Relaxed structures: Rb2SrCd2S4

In Rb2SrCd2S4, a fraction x of the Rb atoms was replaced by K. Every composition used one cell of 9 atoms with 2 of these sites, and the atoms and the lattice relaxed.

Rb2SrCd2S4 (C2/m), relaxed in SG4 (VASP):
{"group": "C2/m", "cell": {"a": 16.045, "b": 4.218, "c": 7.921, "beta": 109.59}, "sites": [["Cd", "4i", 0.1706, 0.5, 0.9772], ["Rb", "4i", 0.1229, 0, 0.5464], ["S", "4i", 0.0201, 0.5, 0.7568], ["S", "4i", 0.207, 0, 0.1778], ["Sr", "2a", 0, 0, 0]]}

KRbSrCd2S4 (Cm), relaxed in PBEsol (our DFT code):
{"group": "Cm", "cell": {"a": 15.965, "b": 4.193, "c": 7.811, "beta": 109.72}, "sites": [["Cd", "2a", 0.1696, 0.5, 0.9779], ["Cd", "2a", 0.3281, 0, 0.0213], ["K", "2a", 0.3829, 0.5, 0.4557], ["Rb", "2a", 0.1253, 0, 0.5441], ["S", "2a", 0.0185, 0.5, 0.7539], ["S", "2a", 0.2073, 0, 0.1821], ["S", "2a", 0.2918, 0.5, 0.8174], ["S", "2a", 0.478, 0, 0.2474], ["Sr", "2a", 0.4986, 0.5, 0.0002]]}

KRbSrCd2S4 (Cm), relaxed in SG4 (VASP):
{"group": "Cm", "cell": {"a": 15.988, "b": 4.198, "c": 7.847, "beta": 109.73}, "sites": [["Cd", "2a", 0.1697, 0.5, 0.9774], ["Cd", "2a", 0.328, 0, 0.0218], ["K", "2a", 0.3831, 0.5, 0.4537], ["Rb", "2a", 0.1251, 0, 0.546], ["S", "2a", 0.0182, 0.5, 0.7541], ["S", "2a", 0.207, 0, 0.1815], ["S", "2a", 0.292, 0.5, 0.8182], ["S", "2a", 0.4783, 0, 0.2471], ["Sr", "2a", 0.4987, 0.5, 0.0002]]}

K2SrCd2S4 (C2/m), relaxed in r2SCAN (our DFT code):
{"group": "C2/m", "cell": {"a": 16.089, "b": 4.22, "c": 7.84, "beta": 110.68}, "sites": [["Cd", "4i", 0.1711, 0.5, 0.9798], ["K", "4i", 0.1201, 0, 0.5437], ["S", "4i", 0.0194, 0.5, 0.7519], ["S", "4i", 0.2101, 0, 0.1865], ["Sr", "2a", 0, 0, 0]]}

K2SrCd2S4 (C2/m), relaxed in SG4 (VASP):
{"group": "C2/m", "cell": {"a": 15.909, "b": 4.176, "c": 7.769, "beta": 110.22}, "sites": [["Cd", "4i", 0.1712, 0.5, 0.9795], ["K", "4i", 0.12, 0, 0.547], ["S", "4i", 0.0193, 0.5, 0.7501], ["S", "4i", 0.2091, 0, 0.1875], ["Sr", "2a", 0, 0, 0]]}
